Relaxed structures from a DFT study of La on Ce's site in CeO2 (Fm-3m)

They can include metastable forms and reference structures, such as a clean host or a free molecule. Learned potentials proposed many of the starting structures, and made any amorphous part.

A periodic cell (Ce19LaO40, charge -1), relaxed in r2SCAN:
60
Lattice="-2.7188 5.4377 8.1565 8.1565 5.4377 2.7188 -8.1565 5.4377 -2.7188" pbc="T T T"
O -6.74 6.849 -1.3
La 0.001 0 0
Ce -2.72 2.72 -0.003
Ce -5.435 5.436 0.004
Ce 0.003 5.438 0.001
Ce -2.721 8.156 -0.004
O -4.081 4.076 1.35
O -1.363 4.092 1.348
O -4.08 6.8 1.349
O -1.362 6.787 1.348
O 1.349 4.09 1.364
O 4.057 4.083 1.368
O -6.797 6.794 1.382
O 1.347 6.788 1.366
O 4.054 6.795 1.366
O -4.101 9.52 1.36
O -1.418 9.467 1.415
O 1.414 9.465 1.419
Ce -0.004 2.724 2.722
Ce -2.717 5.438 2.71
Ce 2.71 5.437 2.719
Ce -5.437 8.156 2.718
Ce -0.006 8.157 2.725
Ce -2.721 10.879 2.721
O -9.456 9.465 4.023
O -1.366 4.082 4.056
O 1.35 4.077 4.084
O -4.077 6.794 4.053
O -1.365 6.794 4.055
O 1.35 6.8 4.082
O 4.055 6.794 4.077
O 6.742 6.85 4.134
O -6.77 9.52 4.08
O -4.067 9.514 4.075
O -1.354 9.521 4.103
O 1.359 9.519 4.104
O -4.067 12.239 4.076
O -1.35 12.233 4.103
Ce 0.004 5.438 5.436
Ce -2.714 8.157 5.434
Ce 2.72 8.156 5.438
Ce -5.426 10.878 5.439
Ce 0.002 10.875 5.449
Ce -2.713 13.591 5.436
O -4.133 6.849 6.74
O -1.3 6.85 6.743
O 1.384 6.795 6.8
O -6.771 9.52 6.79
O -4.066 9.527 6.793
O -1.355 9.526 6.807
O 1.366 9.514 6.808
O 4.081 9.52 6.775
O -6.773 12.232 6.791
O -4.066 12.223 6.796
O -1.353 12.223 6.809
O 1.364 12.24 6.808
Ce 0.005 8.162 8.163
Ce 2.718 10.878 8.154
Ce 0.003 13.594 8.162
O 4.024 9.465 9.458

A periodic cell (Ce19LaO40, charge +1), relaxed in r2SCAN:
60
Lattice="-2.7188 5.4377 8.1565 8.1565 5.4377 2.7188 -8.1565 5.4377 -2.7188" pbc="T T T"
O -4.083 6.842 -1.336
Ce -2.711 2.702 -0.013
Ce -5.385 5.35 -0.001
Ce 0.02 5.439 0.015
Ce -2.752 8.094 0.033
La -0.191 10.666 0.007
O 1.408 1.394 0.738
O -6.807 6.785 1.069
O -4.07 4.059 1.335
O -1.362 4.067 1.338
O 1.386 4.077 1.39
O 4.113 4.176 1.386
O -4.088 6.752 1.368
O 1.352 6.787 1.36
O -4.139 9.498 1.362
O 1.382 9.455 1.447
O -1.348 6.742 1.467
O -1.488 9.374 1.457
Ce -0.079 2.775 2.705
Ce -2.717 5.434 2.745
Ce 2.712 5.46 2.721
Ce -5.437 8.168 2.679
Ce -2.746 10.874 2.732
Ce 0.003 8.129 2.781
O -1.342 4.094 4.037
O -4.065 6.845 4.042
O -9.478 9.465 4.008
O 1.322 4.068 4.108
O 1.36 6.774 4.077
O 4.066 6.787 4.064
O 6.744 6.806 4.146
O -4.084 9.534 4.087
O -1.368 9.545 4.093
O 1.367 9.502 4.114
O -6.771 9.551 4.091
O -4.082 12.244 4.09
O -1.363 12.261 4.103
O -1.351 6.812 4.358
Ce -2.775 8.241 5.439
Ce 2.743 8.158 5.425
Ce -5.439 10.905 5.449
Ce -0.011 10.903 5.391
Ce -2.723 13.575 5.433
Ce 0.066 5.379 5.458
O -4.108 6.824 6.725
O 1.356 12.284 6.684
O 1.373 6.86 6.777
O -6.774 9.539 6.789
O -4.063 9.52 6.794
O -1.303 9.53 6.771
O 4.116 9.544 6.757
O 1.44 9.613 6.777
O -4.078 12.184 6.848
O -1.359 12.218 6.81
O -1.318 6.836 7.384
Ce 2.757 10.941 8.115
Ce -0.01 13.591 8.146
Ce 0.199 8.375 8.152
O 3.973 9.382 9.414
O 1.348 12.278 9.471

A periodic cell (Ce19LaO40, charge +3), relaxed in r2SCAN:
60
Lattice="-2.7188 5.4377 8.1565 8.1565 5.4377 2.7188 -8.1565 5.4377 -2.7188" pbc="T T T"
O -4.149 6.841 -1.342
Ce -2.69 2.707 -0.019
Ce -5.38 5.329 0.046
Ce 0.016 5.44 0.012
Ce -2.768 8.081 0.035
La -0.215 10.616 0.013
O 1.418 1.393 0.701
O -6.816 6.774 1.103
O -1.354 4.067 1.332
O -4.063 4.037 1.357
O 1.387 4.05 1.38
O 4.123 4.198 1.384
O -4.082 6.735 1.367
O 1.363 6.789 1.363
O -4.145 9.487 1.355
O 1.394 9.477 1.442
O -1.344 6.737 1.459
O -1.513 9.353 1.46
Ce -0.084 2.781 2.742
Ce 2.723 5.464 2.717
Ce -5.447 8.163 2.671
Ce -2.753 10.878 2.729
Ce -2.713 5.438 2.752
Ce 0.004 8.116 2.785
O -1.348 4.092 4.046
O -4.072 6.864 4.043
O -9.473 9.486 4.011
O 1.322 4.067 4.099
O 1.376 6.768 4.082
O 4.082 6.776 4.061
O 6.787 6.814 4.144
O 1.369 9.49 4.115
O -6.775 9.557 4.098
O -4.089 9.557 4.066
O -1.365 9.552 4.085
O -4.102 12.26 4.086
O -1.381 12.264 4.099
O -1.348 6.816 4.324
Ce 0.069 5.368 5.42
Ce 2.748 8.158 5.427
Ce -2.783 8.261 5.393
Ce -5.458 10.903 5.45
Ce -0.013 10.91 5.388
Ce -2.735 13.57 5.435
O -4.045 6.835 6.728
O 1.348 12.293 6.688
O 1.321 6.858 6.785
O -4.064 9.519 6.786
O -1.311 9.497 6.778
O -6.772 9.552 6.799
O 1.452 9.635 6.775
O 4.118 9.556 6.765
O -4.11 12.177 6.848
O -1.37 12.214 6.808
O -1.293 6.808 7.439
Ce 2.771 10.959 8.113
Ce -0.001 13.589 8.146
Ce 0.226 8.438 8.15
O 3.964 9.363 9.415
O 1.382 12.29 9.469

A periodic cell (Ce19LaO40, charge +2, atomic moments summing to 0.9 μB), relaxed in r2SCAN:
60
Lattice="-2.7188 5.4377 8.1565 8.1565 5.4377 2.7188 -8.1565 5.4377 -2.7188" pbc="T T T"
O -4.147 6.847 -1.339
Ce -2.695 2.705 -0.018
Ce -5.378 5.327 0.037
Ce 0.013 5.438 0.012
Ce -2.763 8.081 0.037
La -0.222 10.613 0.013
O 1.4 1.395 0.684
O -6.816 6.775 1.076
O -4.066 4.043 1.344
O -1.357 4.065 1.334
O 1.39 4.044 1.378
O 4.123 4.199 1.388
O -4.082 6.744 1.366
O 1.365 6.785 1.362
O -4.15 9.492 1.354
O -1.341 6.731 1.471
O -1.507 9.352 1.465
O 1.386 9.481 1.45
Ce -0.085 2.781 2.737
Ce -2.713 5.436 2.747
Ce 2.723 5.466 2.72
Ce -5.442 8.167 2.674
Ce -2.749 10.877 2.728
Ce 0.003 8.121 2.782
O -1.346 4.094 4.037
O -4.073 6.856 4.037
O -9.474 9.488 4.015
O 1.325 4.068 4.102
O 1.375 6.77 4.071
O 4.09 6.781 4.063
O 6.793 6.807 4.143
O 1.364 9.488 4.123
O -6.772 9.555 4.09
O -4.086 9.551 4.071
O -1.364 9.559 4.087
O -4.112 12.254 4.088
O -1.384 12.265 4.109
O -1.346 6.816 4.357
Ce 0.071 5.365 5.424
Ce 2.744 8.156 5.422
Ce -2.787 8.261 5.397
Ce -5.456 10.899 5.449
Ce -0.014 10.912 5.386
Ce -2.735 13.575 5.437
O -4.043 6.824 6.726
O 1.349 12.295 6.678
O 1.313 6.87 6.784
O -6.77 9.543 6.792
O -4.063 9.521 6.788
O -1.3 9.487 6.773
O 1.458 9.639 6.779
O 4.125 9.551 6.756
O -1.37 12.21 6.809
O -4.11 12.173 6.855
O -1.313 6.82 7.475
Ce 2.78 10.962 8.113
Ce -0.003 13.593 8.146
Ce 0.237 8.435 8.154
O 3.966 9.363 9.405
O 1.379 12.291 9.461

A periodic cell (Ce19LaO40, charge +3), relaxed in r2SCAN:
60
Lattice="-2.7188 5.4377 8.1565 8.1565 5.4377 2.7188 -8.1565 5.4377 -2.7188" pbc="T T T"
La -8.134 5.449 -2.667
O -4.08 4.15 -1.355
O -4.071 6.847 -1.332
O -6.759 6.945 -1.268
Ce -2.785 2.845 -0.043
Ce -5.464 5.486 0.047
Ce -2.75 8.155 0.025
O -1.326 4.042 1.348
O 1.323 6.869 1.278
O -4.083 4.084 1.366
O 1.427 4.231 1.366
O 4.084 4.152 1.397
O -4.123 6.779 1.425
O -1.38 6.775 1.375
O -6.897 6.859 1.428
O 4.04 6.896 1.373
O -4.169 9.457 1.375
O -1.465 9.476 1.44
O 1.402 9.522 1.485
Ce 0.222 3.016 2.743
Ce -2.707 5.453 2.747
Ce 2.757 5.551 2.705
Ce -0.01 8.174 2.741
Ce -5.495 8.104 2.787
Ce -2.948 10.631 2.755
O -1.361 12.264 3.451
O -1.331 4.088 4.105
O 1.405 4.206 4.131
O -1.351 6.827 4.091
O 4.174 6.785 4.088
O 1.403 6.875 4.063
O -4.169 9.433 4.132
O -9.512 9.517 4.083
O -6.826 9.52 4.105
O -1.401 9.579 4.149
O -4.023 12.21 4.118
O -4.065 6.771 4.166
O 1.351 9.567 4.151
O 6.828 6.782 4.759
Ce 0.007 5.496 5.477
Ce -2.706 8.156 5.51
Ce 2.753 8.164 5.451
Ce 0.044 10.813 5.526
Ce -5.458 10.92 5.472
Ce -2.788 13.685 5.496
O -1.379 12.245 6.573
O 1.397 6.808 6.809
O -1.299 6.87 6.785
O 1.385 9.507 6.837
O 4.09 9.513 6.79
O -4.085 9.596 6.798
O -4.094 12.291 6.829
O -4.144 6.915 6.937
O -1.346 9.533 6.855
O 1.354 12.208 6.854
Ce -2.727 10.936 8.124
Ce -0.031 13.639 8.145
Ce 0.032 8.193 8.181
Ce 2.72 10.909 8.218
O 4.032 9.513 9.485

A periodic cell (Ce19LaO40, charge +2, atomic moments summing to 0.9 μB), relaxed in r2SCAN:
60
Lattice="-2.7188 5.4377 8.1565 8.1565 5.4377 2.7188 -8.1565 5.4377 -2.7188" pbc="T T T"
O -4.086 4.045 -1.33
O -6.759 6.828 -1.292
O -4.075 6.791 -1.349
Ce -5.46 5.454 0.005
Ce -2.725 8.139 -0.01
La -0.026 10.839 0.023
Ce -2.721 2.979 0.226
O -1.253 6.839 1.321
O 1.621 6.768 1.335
O 1.315 4.056 1.368
O -4.112 4.171 1.406
O -1.353 4.204 1.432
O -6.79 6.776 1.409
O -4.038 6.839 1.405
O -4.133 9.521 1.351
O -1.466 9.488 1.4
O 1.368 9.473 1.364
Ce -0.009 2.72 2.748
Ce -5.438 8.13 2.749
Ce 0.028 8.169 2.69
Ce -2.745 10.883 2.685
Ce 2.653 5.327 2.77
Ce -2.688 5.515 2.765
O 4.019 6.827 3.969
O -1.351 6.852 4.039
O -9.466 9.477 4.03
O 1.354 9.485 4.043
O -4.125 12.173 4.022
O 1.336 4.037 4.098
O -1.382 4.11 4.093
O 1.32 6.738 4.069
O 6.737 6.92 4.104
O -6.769 9.479 4.085
O -4.067 9.49 4.07
O -1.351 9.55 4.075
O -1.369 12.237 4.069
O -4.058 6.744 4.178
Ce -0.039 5.427 5.441
Ce 2.67 8.059 5.376
Ce -2.653 8.254 5.367
Ce -5.447 10.858 5.446
Ce -0.014 10.88 5.413
Ce -2.724 13.55 5.407
O -1.497 6.878 6.733
O 1.328 9.388 6.705
O 4.082 9.41 6.707
O 1.285 6.729 6.812
O -4.756 6.754 6.817
O -4.041 9.441 6.837
O -1.339 9.568 6.792
O -4.081 12.173 6.772
O -1.376 12.255 6.78
O 1.344 12.159 6.863
Ce 2.702 10.586 7.923
Ce -2.673 10.897 8.143
Ce -0.035 13.659 8.08
Ce -0.058 8.117 8.163
O 4.021 9.439 9.41
O 1.299 9.542 9.462
O 2.035 12.225 9.509

A periodic cell (Ce19LaO40, charge +1), relaxed in r2SCAN:
60
Lattice="-2.7188 5.4377 8.1565 8.1565 5.4377 2.7188 -8.1565 5.4377 -2.7188" pbc="T T T"
O -4.091 4.077 -1.333
O -6.761 6.829 -1.312
Ce -5.457 5.45 -0.006
Ce -2.719 8.139 -0.02
La -0.052 10.846 0.024
Ce -2.73 2.921 0.188
O -1.26 6.825 1.329
O 1.615 6.772 1.343
O -4.12 9.519 1.348
O -4.107 4.148 1.395
O 1.328 4.07 1.369
O -1.353 4.176 1.408
O -6.79 6.787 1.381
O -4.044 6.829 1.374
O -1.454 9.484 1.404
O 1.369 9.471 1.361
Ce -0.003 2.724 2.742
Ce -2.693 5.494 2.744
Ce -5.435 8.127 2.731
Ce 0.025 8.167 2.697
Ce -2.741 10.889 2.7
Ce 2.7 5.351 2.761
O -1.355 6.84 4.043
O 4.024 6.824 4.044
O -9.456 9.477 4.036
O 1.347 9.495 4.049
O -1.372 4.103 4.084
O 1.355 4.055 4.093
O -4.059 6.749 4.121
O 1.328 6.751 4.063
O 6.744 6.915 4.145
O -6.772 9.479 4.083
O -4.069 9.494 4.071
O -1.365 9.536 4.079
O -4.117 12.188 4.058
O -1.37 12.23 4.091
Ce -0.035 5.432 5.433
Ce 2.676 8.084 5.395
Ce -2.683 8.237 5.372
Ce -0.012 10.876 5.416
Ce -2.725 13.56 5.419
Ce -5.447 10.86 5.45
O -1.498 6.868 6.726
O 1.33 9.414 6.725
O 4.08 9.438 6.719
O -4.746 6.731 6.845
O 1.292 6.74 6.801
O -4.044 9.468 6.834
O -1.348 9.554 6.789
O -6.787 12.225 6.794
O -4.08 12.179 6.785
O 1.339 12.166 6.8
O -1.37 12.253 6.792
Ce 2.699 10.645 7.962
Ce -2.674 10.891 8.143
Ce -0.002 13.645 8.09
Ce -0.052 8.121 8.158
O 4.032 9.424 9.411
O 1.303 9.504 9.466
O 1.912 12.218 9.513

A periodic cell (Ce38LaO78, charge -1), relaxed in r2SCAN:
117
Lattice="-8.1565 5.4377 8.1565 -8.1565 -8.1565 5.4377 8.1565 5.4377 8.1565" pbc="T T T"
La -0.001 0 0
O -1.419 -1.415 1.415
Ce -2.724 0.002 2.721
O -4.079 -4.077 4.078
O -4.079 -1.358 4.079
O -1.36 -1.356 4.096
O -4.079 1.361 4.079
O -1.36 1.357 4.101
O 1.357 1.357 4.1
Ce -5.435 -5.435 5.438
Ce -2.718 -2.715 5.435
Ce -5.44 0.004 5.44
Ce 0 0 5.44
Ce -2.719 2.719 5.441
Ce 2.717 2.719 5.439
O -6.74 4.024 6.74
O -6.798 -4.06 6.796
O -4.078 -4.077 6.798
O -6.795 -1.359 6.798
O -4.079 -1.359 6.798
O -1.364 -1.358 6.798
O -6.797 1.342 6.799
O -4.079 1.36 6.799
O -1.361 1.36 6.809
O 1.36 1.361 6.809
O -4.058 4.079 6.799
O -1.353 4.077 6.797
O 1.352 4.076 6.797
O 4.056 4.08 6.798
O -6.741 -6.742 6.856
Ce -8.158 -5.437 8.157
Ce -5.44 -2.721 8.155
Ce -8.157 -0.002 8.157
Ce -2.718 -0.001 8.16
Ce -5.435 2.718 8.159
Ce -0.001 2.719 8.161
Ce 2.715 5.438 8.157
O -9.517 -4.083 9.516
O -6.798 -4.083 9.516
O -4.079 -4.078 9.515
O -9.519 -1.37 9.517
O -6.796 -1.37 9.517
O -4.08 -1.359 9.516
O -1.36 -1.36 9.498
O -9.516 1.338 9.513
O -6.8 1.339 9.514
O -4.078 1.36 9.517
O -1.361 1.36 9.522
O 1.36 1.36 9.521
O -4.058 4.082 9.517
O -1.353 4.079 9.519
O 1.351 4.079 9.519
O 4.057 4.081 9.515
O -6.741 4.022 9.572
Ce -8.157 -2.722 10.875
Ce -2.723 -2.719 10.872
Ce -10.876 -0.002 10.875
Ce -5.44 -0.001 10.875
Ce 0 0.001 10.875
Ce -8.159 2.72 10.877
Ce -2.718 2.721 10.877
Ce 2.718 2.722 10.876
Ce -5.436 5.439 10.878
Ce -0.001 5.443 10.877
O -12.215 -1.36 12.236
O -9.509 -1.358 12.232
O -6.805 -1.358 12.232
O -4.1 -1.362 12.234
O -1.418 -1.302 12.179
O -9.518 1.36 12.23
O -6.798 1.361 12.228
O -4.079 1.361 12.234
O -1.358 1.382 12.237
O 1.358 1.383 12.238
O -4.078 4.079 12.235
O -1.362 4.091 12.234
O 1.361 4.091 12.234
O -4.079 6.798 12.235
O -1.36 6.803 12.235
O 1.36 6.803 12.235
O -6.798 4.08 12.253
Ce -10.874 -2.718 13.594
Ce -8.157 0.002 13.59
Ce -2.723 0.003 13.593
Ce -5.44 2.721 13.591
Ce -0.001 2.722 13.595
Ce -2.717 5.442 13.596
Ce 0 8.157 13.593
O -9.518 1.359 14.942
O -6.797 1.36 14.943
O -1.418 9.462 14.895
O -12.214 -1.359 14.953
O -9.51 -1.356 14.954
O -6.804 -1.356 14.954
O -4.1 -1.359 14.952
O -1.418 -1.304 15.011
O -4.079 1.36 14.953
O -1.36 1.378 14.953
O -6.794 4.079 14.953
O -4.079 4.079 14.953
O -1.363 4.079 14.954
O -4.079 6.797 14.953
O -1.359 6.781 14.955
Ce -10.874 0.002 16.312
Ce -5.439 0.002 16.311
Ce -8.158 2.72 16.311
Ce -2.718 2.717 16.31
Ce -5.44 5.436 16.316
Ce -2.723 8.155 16.313
O -6.798 1.363 17.65
O -9.515 1.363 17.651
O -4.079 1.36 17.672
O -6.798 4.077 17.655
O -4.079 4.078 17.671
O -4.079 6.798 17.673
Ce -5.434 2.719 19.03
O -6.739 4.136 20.336

A periodic cell (Ce38LaO78, charge +1), relaxed in r2SCAN:
117
Lattice="-8.1565 5.4377 8.1565 -8.1565 -8.1565 5.4377 8.1565 5.4377 8.1565" pbc="T T T"
O -1.436 -1.394 1.405
Ce -2.716 0.023 2.735
O -4.065 -4.075 4.06
O -4.065 -1.351 4.071
O -1.354 -1.348 4.096
O -4.071 1.372 4.076
O -1.354 1.363 4.111
O 1.358 1.36 4.101
Ce -5.447 -5.433 5.428
Ce -2.706 -2.728 5.428
Ce -5.421 0.007 5.438
Ce -0.004 0.002 5.442
Ce -2.709 2.73 5.446
Ce 2.707 2.691 5.434
O -6.729 4.038 6.742
O 4.042 4.096 6.745
O -6.731 -6.745 6.845
O -6.795 -4.059 6.782
O -4.076 -4.09 6.756
O -6.782 -1.356 6.788
O -4.066 -1.363 6.794
O -1.358 -1.366 6.819
O -6.787 1.346 6.79
O -4.065 1.353 6.806
O -1.36 1.354 6.822
O 1.361 1.361 6.804
O -4.048 4.086 6.807
O -1.345 4.081 6.805
O 1.346 4.08 6.813
Ce -5.447 -2.719 8.121
Ce -8.153 0.01 8.146
Ce -5.424 2.732 8.139
Ce -0.003 2.726 8.145
Ce -2.704 5.421 8.146
Ce -8.135 -5.427 8.187
Ce -2.709 -0.022 8.155
La -8.177 5.413 8.183
Ce 2.721 5.387 8.209
O -4.089 -4.163 9.428
O -6.783 -4.065 9.524
O -4.095 -1.412 9.511
O -9.506 -1.347 9.533
O -6.799 -1.344 9.509
O -6.768 1.348 9.506
O -4.056 1.338 9.529
O -1.35 1.344 9.529
O -9.502 1.357 9.497
O 1.362 1.366 9.515
O -6.766 4.037 9.547
O -4.051 4.059 9.518
O -1.349 4.059 9.523
O 1.372 4.077 9.513
O 4.06 4.105 9.5
O -9.498 -4.059 9.554
O -1.325 -1.412 9.551
Ce -2.722 -2.933 10.665
Ce -5.436 0.058 10.808
Ce 0.044 0.064 10.808
Ce -8.12 -2.718 10.874
Ce -10.86 0.019 10.877
Ce -8.161 2.724 10.873
Ce -2.711 2.714 10.892
Ce 2.739 2.727 10.883
Ce -5.429 5.43 10.869
Ce 0.005 5.428 10.873
O -12.242 -1.358 12.23
O -9.424 -1.356 12.228
O -6.537 -1.355 12.227
O -3.517 -1.357 12.229
O 1.248 -1.284 12.16
O -9.51 1.361 12.214
O -6.802 1.361 12.202
O 1.382 1.4 12.214
O -1.353 4.046 12.232
O -6.798 4.086 12.243
O -4.069 4.056 12.231
O 1.374 4.099 12.232
O -4.075 6.762 12.219
O -1.35 6.755 12.216
O 1.373 6.806 12.23
O -2.03 -1.412 12.285
O -1.325 1.315 12.284
O -4.097 1.352 12.283
Ce -8.119 0.005 13.582
Ce 0.025 2.745 13.591
Ce -5.451 2.751 13.583
Ce -2.711 5.437 13.59
Ce 0.023 8.128 13.582
Ce -2.722 0.205 13.805
O -1.386 9.454 14.83
O -12.207 -1.384 14.923
O -9.499 -1.378 14.929
O -6.808 -1.377 14.95
O -4.115 -1.303 14.943
O -9.495 1.342 14.894
O -6.787 1.351 14.927
O -6.792 4.078 14.938
O -4.072 6.818 14.943
O -1.352 6.791 14.948
O -1.388 -1.24 15.027
O -4.09 1.446 15.034
O -1.342 1.461 15.027
O -4.074 4.117 14.957
O -1.349 4.112 14.958
Ce -10.866 -0.066 16.235
Ce -5.45 0.008 16.334
Ce -8.134 2.717 16.281
Ce -5.423 5.447 16.301
Ce -2.714 8.152 16.294
Ce -2.708 2.786 16.377
O -9.499 1.285 17.56
O -6.797 1.378 17.645
O -6.778 4.101 17.631
O -4.079 1.377 17.708
O -4.067 4.106 17.683
O -4.065 6.819 17.662
Ce -5.446 2.724 19.026

A periodic cell (Ce19LaO40, charge +1), relaxed in HSE06:
60
Lattice="-2.7188 5.4377 8.1565 8.1565 5.4377 2.7188 -8.1565 5.4377 -2.7188" pbc="T T T"
O -4.092 4.081 -1.339
O -6.747 6.83 -1.312
Ce -5.457 5.449 -0.01
Ce -2.716 8.137 -0.02
La -0.053 10.844 0.028
Ce -2.731 2.926 0.19
O -1.234 6.832 1.319
O 1.647 6.769 1.341
O -4.13 9.523 1.347
O -4.106 4.144 1.383
O 1.31 4.066 1.371
O -1.371 4.18 1.407
O -6.786 6.788 1.381
O -4.031 6.832 1.375
O -1.469 9.486 1.412
O 1.361 9.463 1.371
Ce -0.009 2.722 2.74
Ce -2.69 5.5 2.749
Ce -5.432 8.125 2.733
Ce 0.029 8.166 2.7
Ce -2.745 10.892 2.699
Ce 2.686 5.343 2.767
O -1.354 6.837 4.031
O -9.442 9.484 4.036
O -1.375 4.103 4.082
O 1.347 4.058 4.09
O -4.057 6.749 4.118
O 1.323 6.755 4.07
O 4.017 6.824 4.052
O -6.76 9.473 4.08
O -4.062 9.496 4.064
O -1.363 9.533 4.088
O 1.347 9.498 4.051
O -4.119 12.19 4.057
O -1.368 12.232 4.1
O 6.745 6.92 4.155
Ce -0.037 5.435 5.427
Ce 2.672 8.079 5.39
Ce -2.668 8.246 5.363
Ce -0.009 10.885 5.419
Ce -2.724 13.555 5.421
Ce -5.446 10.857 5.452
O -1.511 6.88 6.717
O 1.344 9.414 6.729
O 4.075 9.441 6.72
O 1.279 6.734 6.805
O -4.034 9.459 6.832
O -1.332 9.566 6.791
O -6.78 12.225 6.798
O -4.084 12.166 6.779
O 1.332 12.166 6.799
O -1.383 12.259 6.796
O -4.77 6.72 6.852
Ce 2.699 10.64 7.958
Ce -2.672 10.886 8.135
Ce -0.013 13.655 8.078
Ce -0.054 8.127 8.167
O 4.032 9.408 9.408
O 1.292 9.499 9.466
O 1.928 12.212 9.519

A periodic cell (Ce19LaO40, charge -1), relaxed in HSE06:
60
Lattice="-2.7188 5.4377 8.1565 8.1565 5.4377 2.7188 -8.1565 5.4377 -2.7188" pbc="T T T"
O -6.732 6.858 -1.292
La 0 0.001 0
Ce -2.724 2.725 -0.004
Ce -5.436 5.438 0.01
Ce 0.002 5.438 0.001
Ce -2.725 8.152 -0.006
O -4.081 4.078 1.348
O -1.364 4.092 1.346
O -4.082 6.799 1.348
O -1.363 6.786 1.345
O 1.346 4.091 1.365
O 4.055 4.084 1.368
O -6.799 6.795 1.389
O 1.346 6.786 1.366
O 4.054 6.794 1.367
O -4.106 9.519 1.358
O -1.426 9.456 1.425
O 1.424 9.456 1.427
Ce -0.005 2.728 2.726
Ce -2.715 5.439 2.709
Ce 2.708 5.437 2.716
Ce -5.436 8.156 2.72
Ce -0.005 8.151 2.727
Ce -2.726 10.877 2.72
O -4.075 6.795 4.05
O -9.447 9.456 4.015
O -1.366 4.084 4.054
O 1.349 4.078 4.085
O -1.365 6.793 4.053
O 1.349 6.799 4.084
O 4.049 6.795 4.076
O 6.732 6.859 4.143
O -6.766 9.52 4.082
O -4.065 9.515 4.075
O -1.352 9.522 4.104
O 1.358 9.519 4.109
O -4.066 12.237 4.074
O -1.35 12.23 4.104
Ce 0.008 5.438 5.436
Ce -2.711 8.162 5.431
Ce 2.72 8.157 5.438
Ce -5.425 10.878 5.441
Ce -2.712 13.588 5.431
Ce -0.001 10.876 5.451
O -4.142 6.859 6.731
O -1.29 6.858 6.735
O 1.389 6.795 6.801
O -6.771 9.522 6.79
O -4.063 9.528 6.792
O -1.354 9.528 6.811
O 1.366 9.515 6.809
O 4.082 9.519 6.769
O -6.772 12.23 6.79
O -4.063 12.223 6.794
O -1.353 12.223 6.812
O 1.365 12.237 6.81
Ce 2.719 10.876 8.15
Ce 0.008 8.166 8.164
Ce 0.007 13.588 8.163
O 4.016 9.456 9.449

A periodic cell (Ce19LaO40, net moment 1 μB), relaxed in HSE06:
60
Lattice="-2.7188 5.4377 8.1565 8.1565 5.4377 2.7188 -8.1565 5.4377 -2.7188" pbc="T T T"
O -4.035 4.079 -1.346
O -6.527 6.82 -1.33
O -4.268 6.81 -1.35
Ce -2.695 2.71 -0.01
Ce -0.033 5.452 0.006
Ce -2.737 8.19 0.036
Ce -5.431 5.326 0.092
O -1.376 4.113 1.349
O 1.329 4.08 1.343
O -1.36 6.81 1.346
O -4.116 9.494 1.35
O -4.08 4.034 1.374
O -6.808 6.779 1.374
O -4.072 6.763 1.364
O 1.347 6.767 1.366
O 4.051 6.801 1.364
O 1.414 9.432 1.442
O -1.439 9.474 1.409
Ce -2.711 5.442 2.72
Ce 2.713 5.438 2.703
Ce -5.444 8.143 2.714
Ce -0.006 8.136 2.723
Ce -2.704 10.88 2.721
Ce -0.014 2.766 2.753
O -1.361 6.793 4.047
O -9.433 9.47 4.013
O -1.359 4.082 4.05
O 1.34 4.071 4.08
O -4.086 6.798 4.055
O 1.373 6.784 4.085
O 4.109 6.768 4.072
O -6.761 9.521 4.081
O -4.073 9.517 4.068
O -1.351 9.531 4.087
O 1.358 9.493 4.122
O -4.058 12.222 4.074
O -1.36 12.25 4.112
O 6.847 6.875 4.152
Ce 0.009 5.445 5.438
Ce -2.716 8.168 5.419
Ce -5.428 10.826 5.406
La -10.845 10.863 5.42
Ce -0.02 10.905 5.432
Ce -2.739 13.596 5.44
Ce 2.74 8.127 5.452
O -4.139 6.845 6.739
O -1.299 6.889 6.713
O 1.403 6.807 6.803
O -4.051 9.516 6.783
O 1.368 9.538 6.79
O 4.082 9.514 6.788
O -1.353 9.567 6.785
O -4.227 12.215 6.793
O -1.43 12.244 6.818
O 1.333 12.247 6.804
Ce 0.005 8.258 8.061
Ce 2.724 10.885 8.156
Ce -0.005 13.58 8.167
O 1.35 9.539 9.506
O 4.038 9.46 9.473

A periodic cell (Ce19LaO40, charge +3), relaxed in HSE06:
60
Lattice="-2.7188 5.4377 8.1565 8.1565 5.4377 2.7188 -8.1565 5.4377 -2.7188" pbc="T T T"
La -8.12 5.433 -2.695
O -4.109 6.848 -1.333
O -6.824 6.965 -1.252
Ce -2.791 2.897 -0.1
Ce -2.763 8.138 0.024
Ce -5.508 5.476 0.059
O -1.316 4.038 1.331
O 1.307 6.885 1.26
O -4.088 4.086 1.351
O 4.101 4.155 1.408
O 1.445 4.257 1.389
O -4.19 6.771 1.43
O -1.416 6.764 1.376
O -7.011 6.863 1.439
O 4.032 6.897 1.371
O -4.173 9.439 1.378
O -1.466 9.46 1.443
O 1.405 9.528 1.5
Ce 0.229 3.093 2.737
Ce 2.787 5.563 2.691
Ce 0.002 8.164 2.74
Ce -2.72 5.462 2.75
Ce -5.525 8.087 2.803
Ce -2.953 10.534 2.755
O -1.371 12.264 3.377
O 1.462 6.885 4.042
O -1.337 4.088 4.1
O 1.405 4.213 4.125
O -1.323 6.826 4.091
O 4.283 6.781 4.085
O -4.182 9.413 4.112
O -9.502 9.504 4.088
O -6.835 9.513 4.101
O -3.913 12.207 4.097
O -4.055 6.759 4.17
O -1.413 9.572 4.171
O 1.356 9.564 4.174
O 6.802 6.796 4.816
Ce 2.785 8.181 5.444
Ce 0.024 5.498 5.48
Ce -2.696 8.144 5.52
Ce -5.465 10.916 5.469
Ce -2.801 13.713 5.525
Ce 0.055 10.764 5.577
O -1.393 12.232 6.567
O 1.457 6.8 6.805
O -1.259 6.866 6.776
O 4.081 9.511 6.784
O -6.8 9.605 6.791
O -4.083 9.624 6.773
O -4.12 12.303 6.829
O -4.137 6.938 6.938
O -1.35 9.521 6.886
O 1.38 9.5 6.86
O 1.36 12.202 6.86
Ce -2.749 10.95 8.119
Ce -0.033 13.643 8.146
Ce 0.041 8.195 8.192
Ce 2.729 10.907 8.218
O 4.034 9.515 9.474
